Crystal record: Nb3VB4 (Pm)

This crystal was built from Ti3VB4 (Pm; itself made from TiB by substitution) by replacing Ti by Nb.

The geometry is from PBE (Quantum ESPRESSO, 50 Ry cutoff) under symmetry constraints. Values from the machine-learned potential PET-OMat-S follow a separate relaxation.

Computing times, on virtual CPUs of a shared server
Method | k-points | One run
PBE (Quantum ESPRESSO) | 8×11×6 | 84 s on 8 CPUs
PET-OMat-S | n/a | under 1 s on 1 CPU
One run is the wall time to compute the 8-atom cell from scratch, at fixed geometry with those k-points, plus any analysis of its bands, orbitals and charges, which differs between methods.

The density of states is a broadened average over interpolated bands, and can be 20% or more from the value at the Fermi level itself.

Monoclinic, Pm (No. 6), with a = 4.618 Å, b = 3.128 Å, c = 6.054 Å, β = 90.8°
B 1b (0.894, 1/2, 0.459), 1a (0.094, 0, 0.525), 1a (0.410, 0, 0.034), 1b (0.612, 1/2, 0.975)
Nb 1b (0.374, 1/2, 0.323), 1a (0.622, 0, 0.676), 1b (0.120, 1/2, 0.830)
V 1a (0.874, 0, 0.177)

At 0 K, PET-OMat-S finds no imaginary vibration in a supercell of 32 atoms.

Property | Method and value
Formation energy (eV/atom) | PBE gives −0.772, PET-OMat-S gives −0.738
Volume per atom (Å³) | PBE gives 10.93, PET-OMat-S gives 11.03
Bulk modulus (GPa) | PET-OMat-S gives 260
Density of states at E_F (states/eV per atom) | PBE gives 0.25

It has no band gap in PBE, and the states at the Fermi level are mainly Nb d and V d.